Relaxed structures: SrCO3

Biaxial strain was applied to SrCO3 in the (11-20) plane. Positive strain is tensile. Indices refer to the conventional cell of the ordered crystal (R3m). The atoms and the rest of the lattice relaxed, so that the only stress is the imposed one.

SrCO3 (R3m), relaxed in MS0 (VASP):
{"group": "R3m", "cell": {"a": 5.155, "c": 8.558}, "sites": [["C", "3a", 0, 0, 0.4416], ["O", "9b", 0.0444, 0.5222, 0.1043], ["Sr", "3a", 0, 0, 0.996]]}

SrCO3 (R3m), -0.75% biaxial strain in the (11-20) plane, relaxed in HSE06 (VASP):
{"group": "Cm", "cell": {"a": 6.418, "b": 5.159, "c": 4.099, "beta": 106.76}, "sites": [["C", "2a", 0.4416, 0, 0.5586], ["O", "2a", 0.0829, 0.5, 0.8527], ["O", "4b", 0.3652, 0.2155, 0.4171], ["Sr", "2a", 0.4956, 0.5, 0.0042]]}

SrCO3 (R3m), -0.75% biaxial strain in the (11-20) plane, relaxed in PBEsol (Quantum ESPRESSO):
{"group": "Cm", "cell": {"a": 6.279, "b": 5.126, "c": 4.035, "beta": 105.74}, "sites": [["C", "2a", 0.4409, 0, 0.5595], ["O", "2a", 0.0834, 0.5, 0.8574], ["O", "4b", 0.3633, 0.218, 0.4164], ["Sr", "2a", 0.4995, 0.5, 0.9999]]}

SrCO3 (R3m), -0.75% biaxial strain in the (11-20) plane, relaxed in r2SCAN (VASP):
{"group": "Cm", "cell": {"a": 6.288, "b": 5.166, "c": 4.05, "beta": 105.32}, "sites": [["C", "2a", 0.4406, 0, 0.5597], ["O", "2a", 0.082, 0.5, 0.8554], ["O", "4b", 0.3636, 0.2164, 0.4178], ["Sr", "2a", 0.0006, 0, 0.9988]]}

SrCO3 (R3m), -0.75% biaxial strain in the (11-20) plane, relaxed in MS0 (VASP):
{"group": "Cm", "cell": {"a": 6.387, "b": 5.176, "c": 4.092, "beta": 106.24}, "sites": [["C", "2a", 0.4415, 0, 0.5588], ["O", "2a", 0.0826, 0.5, 0.8538], ["O", "4b", 0.3646, 0.2159, 0.4173], ["Sr", "2a", 0.4971, 0.5, 0.0025]]}

SrCO3 (R3m), -1.5% biaxial strain in the (11-20) plane, relaxed in HSE06 (VASP):
{"group": "Cm", "cell": {"a": 6.369, "b": 5.181, "c": 4.068, "beta": 106.76}, "sites": [["C", "2a", 0.4415, 0, 0.5591], ["O", "2a", 0.0834, 0.5, 0.8551], ["O", "4b", 0.3644, 0.2146, 0.4164], ["Sr", "2a", 0.4966, 0.5, 0.0026]]}

SrCO3 (R3m), -1.5% biaxial strain in the (11-20) plane, relaxed in PBEsol (Quantum ESPRESSO):
{"group": "Cm", "cell": {"a": 6.232, "b": 5.148, "c": 4.004, "beta": 105.74}, "sites": [["C", "2a", 0.4408, 0, 0.56], ["O", "2a", 0.0838, 0.5, 0.86], ["O", "4b", 0.3626, 0.2172, 0.4157], ["Sr", "2a", 0.0005, 0, 0.9982]]}

SrCO3 (R3m), -1.5% biaxial strain in the (11-20) plane, relaxed in r2SCAN (VASP):
{"group": "Cm", "cell": {"a": 6.24, "b": 5.187, "c": 4.02, "beta": 105.32}, "sites": [["C", "2a", 0.4405, 0, 0.5603], ["O", "2a", 0.0824, 0.5, 0.858], ["O", "4b", 0.363, 0.2155, 0.4172], ["Sr", "2a", 0.0016, 0, 0.997]]}

SrCO3 (R3m), -1.5% biaxial strain in the (11-20) plane, relaxed in MS0 (VASP):
{"group": "Cm", "cell": {"a": 6.339, "b": 5.198, "c": 4.061, "beta": 106.24}, "sites": [["C", "2a", 0.4414, 0, 0.5593], ["O", "2a", 0.0831, 0.5, 0.8563], ["O", "4b", 0.364, 0.215, 0.4166], ["Sr", "2a", 0.498, 0.5, 0.0007]]}

SrCO3 (R3m), -2.25% biaxial strain in the (11-20) plane, relaxed in HSE06 (VASP):
{"group": "Cm", "cell": {"a": 6.321, "b": 5.204, "c": 4.037, "beta": 106.76}, "sites": [["C", "2a", 0.4414, 0, 0.5596], ["O", "2a", 0.0839, 0.5, 0.8578], ["O", "4b", 0.3638, 0.2137, 0.4158], ["Sr", "2a", 0.4975, 0.5, 0.0007]]}

SrCO3 (R3m), -2.25% biaxial strain in the (11-20) plane, relaxed in PBEsol (Quantum ESPRESSO):
{"group": "Cm", "cell": {"a": 6.184, "b": 5.171, "c": 3.974, "beta": 105.74}, "sites": [["C", "2a", 0.4407, 0, 0.5606], ["O", "2a", 0.0842, 0.5, 0.8629], ["O", "4b", 0.362, 0.2163, 0.415], ["Sr", "2a", 0.0014, 0, 0.9962]]}

SrCO3 (R3m), -2.25% biaxial strain in the (11-20) plane, relaxed in r2SCAN (VASP):
{"group": "Cm", "cell": {"a": 6.193, "b": 5.21, "c": 3.989, "beta": 105.32}, "sites": [["C", "2a", 0.4404, 0, 0.5608], ["O", "2a", 0.0828, 0.5, 0.8608], ["O", "4b", 0.3623, 0.2146, 0.4165], ["Sr", "2a", 0.0025, 0, 0.9949]]}

SrCO3 (R3m), -2.25% biaxial strain in the (11-20) plane, relaxed in MS0 (VASP):
{"group": "Cm", "cell": {"a": 6.291, "b": 5.221, "c": 4.03, "beta": 106.24}, "sites": [["C", "2a", 0.4413, 0, 0.5599], ["O", "2a", 0.0835, 0.5, 0.8591], ["O", "4b", 0.3633, 0.2141, 0.4159], ["Sr", "2a", 0.4989, 0.5, 0.9988]]}

SrCO3 (R3m), -2.25% biaxial strain in the (11-20) plane, other dimensions held, relaxed in HSE06 (VASP):
{"group": "Cm", "cell": {"a": 6.321, "b": 5.139, "c": 4.037, "beta": 106.76}, "sites": [["C", "2a", 0.4412, 0, 0.5596], ["O", "2a", 0.0837, 0.5, 0.8579], ["O", "4b", 0.3636, 0.2161, 0.416], ["Sr", "2a", 0.4983, 0.5, 0.0002]]}

SrCO3 (R3m), -2.25% biaxial strain in the (11-20) plane, other dimensions held, relaxed in PBEsol (Quantum ESPRESSO):
{"group": "Cm", "cell": {"a": 6.184, "b": 5.106, "c": 3.974, "beta": 105.74}, "sites": [["C", "2a", 0.4404, 0, 0.5605], ["O", "2a", 0.084, 0.5, 0.8628], ["O", "4b", 0.3618, 0.2187, 0.4152], ["Sr", "2a", 0.0024, 0, 0.9958]]}

SrCO3 (R3m), -2.25% biaxial strain in the (11-20) plane, other dimensions held, relaxed in r2SCAN (VASP):
{"group": "Cm", "cell": {"a": 6.193, "b": 5.146, "c": 3.989, "beta": 105.32}, "sites": [["C", "2a", 0.4401, 0, 0.5607], ["O", "2a", 0.0827, 0.5, 0.8607], ["O", "4b", 0.3621, 0.217, 0.4167], ["Sr", "2a", 0.0034, 0, 0.9947]]}

SrCO3 (R3m), -2.25% biaxial strain in the (11-20) plane, other dimensions held, relaxed in MS0 (VASP):
{"group": "Cm", "cell": {"a": 6.291, "b": 5.155, "c": 4.03, "beta": 106.24}, "sites": [["C", "2a", 0.441, 0, 0.5598], ["O", "2a", 0.0833, 0.5, 0.8591], ["O", "4b", 0.3631, 0.2165, 0.4161], ["Sr", "2a", 0.4999, 0.5, 0.9984]]}
